Relaxed structures: LaNiSi

In LaNiSi, every Ni atom was replaced by Fe, Pt or Au. Each began in the structure of LaNiSi, and the atoms and the lattice relaxed within its symmetry.

LaFeSi (I41md), spin-polarized, relaxed in PBE (VASP):
{"group": "I4_1md", "cell": {"a": 4.209, "c": 14.086}, "sites": [["Fe", "4a", 0, 0, 0.0863], ["La", "4a", 0, 0, 0.5], ["Si", "4a", 0, 0, 0.9174]]}

LaPtSi (I41md), relaxed in PBE (VASP):
{"group": "I4_1md", "cell": {"a": 4.279, "c": 14.638}, "sites": [["La", "4a", 0, 0, 0.4986], ["Pt", "4a", 0, 0, 0.0865], ["Si", "4a", 0, 0, 0.9186]]}

LaAuSi (I41md), held on the lattice of LaNiSi, relaxed in PBE (VASP):
{"group": "I4_1md", "cell": {"a": 4.189, "c": 14.021}, "sites": [["Au", "4a", 0, 0, 0.0867], ["La", "4a", 0, 0, 0.5001], ["Si", "4a", 0, 0, 0.9169]]}
